Cu3ZnV8O16 (C2)

The starting structure is that of Co3ZnFe8O16 (P-4m2), with Fe replaced by V, and Co replaced by Cu.

VASP relaxed the atoms and the lattice in PBE+U, with PBE PAW potentials (O, V_pv, Cu, Zn), a 520 eV cutoff, Gaussian smearing of 0.05 eV, U = 3.25 eV on V d and 4×4×3 k-points along the computed cell's own vectors. r2SCAN was run once at that geometry, with no U, from the same starting spins. The spins are collinear and spin–orbit coupling is left out, so no moment has an orbital part. An atom's moment is the part within a sphere round it, so the atoms' moments needn't add up to the cell's. In a test, such moments on V to Ni lay typically 0.2 to 0.4 μB from measured ordered moments. In a test, a search of spin orders like the one below ended with antiparallel spins for three in four known antiferromagnets, and with parallel ones for seven in eight ferromagnets.

Computing times, on virtual CPUs of a shared Intel Xeon server
Method | k-points | Work | Runs | Total CPU time
PBE+U (VASP) | 4×4×3 | 1 cell of 28 atoms, relaxed | 15 | 48 h
r2SCAN (VASP) | 4×4×3 | 1 cell of 28 atoms, fixed geometry | 1 | 2.5 h
A total includes any relaxation, mostly from another method's geometry, and further runs for band edges, spin states, other properties or references, whose cells and meshes can differ.

In a metal, r2SCAN tends to overstate moments. The PBE+U formation energy is against the pure elements, each relaxed by the same method but with no U on V. It includes the fitted corrections of Wang et al. (2021) that the Materials Project uses: −0.687 eV for each O and −1.700 eV for each V. In a test on known compounds, such values lay typically 0.05 eV per atom from measured enthalpies, and over 0.18 in one case of ten. It doesn't show whether the crystal is stable against other compounds.

The crystal is monoclinic, C2 (No. 5), with a = 8.530 Å, b = 8.625 Å, c = 8.472 Å, β = 90.3°. These and the sites are of the conventional cell, and the computed one has 28 atoms.

Element | Site | Position | Spin moment in PBE+U (μB) | Spin moment in r2SCAN (μB)
O | 4c | 0.3873, 0.1136, 0.6125 | 0.01 | 0.06
O | 4c | 0.3859, 0.6213, 0.1047 | 0.04 | 0.05
O | 4c | 0.1098, 0.3829, 0.6137 | −0.05 | −0.04
O | 4c | 0.1123, 0.8926, 0.1134 | −0.02 | −0.03
O | 4c | 0.3610, 0.1332, 0.1320 | 0.01 | 0.02
O | 4c | 0.1329, 0.1308, 0.3493 | 0.04 | 0.06
O | 4c | 0.3583, 0.3655, 0.3608 | −0.04 | −0.05
O | 4c | 0.1349, 0.3615, 0.1319 | −0.01 | −0.02
V | 4c | 0.1238, 0.3750, 0.3750 | 1.76 | 1.61
V | 4c | 0.3744, 0.3763, 0.1248 | 1.85 | 1.71
V | 4c | 0.1226, 0.1252, 0.1244 | −1.15 | −1.25
V | 4c | 0.3751, 0.1230, 0.3743 | −1.85 | −1.71
Cu | 2b | 0, 0.9967, 1/2 | −0.08 | −0.03
Cu | 4c | 0.2512, 0.2502, 0.7451 | −0.10 | 0.01
Zn | 2a | 0, 0.5007, 0 | 0.00 | 0.00

Property | Method and value
Net spin moment of the 28-atom cell | PBE+U gives 1.00 μB, r2SCAN gives 0.83 μB
Formation energy | PBE+U gives −2.136 eV/atom
Volume | PBE+U gives 11.13 Å³ per atom

In PBE+U the state given has antiparallel spins that don't cancel, and no gap or one of under 0.1 eV. Its spins started with sizes of 3 μB on V. The crystal was first relaxed from a start with parallel spins, and two other patterns of signs were then tried at that geometry. The lower lay 106 meV per atom of V below the first state, so it was relaxed in its turn and is the one given. The first had parallel spins, with a net moment of 13.00 μB for this cell. An order that wasn't tried may lie lower. The relaxation kept the symmetry of the atoms and their starting spins. Any distortions of under 0.02 Å were then averaged out. The crystal started in the space group P-4m2 and ended in C2. That change may belong to this one state at 0 K, and need not be seen in a sample.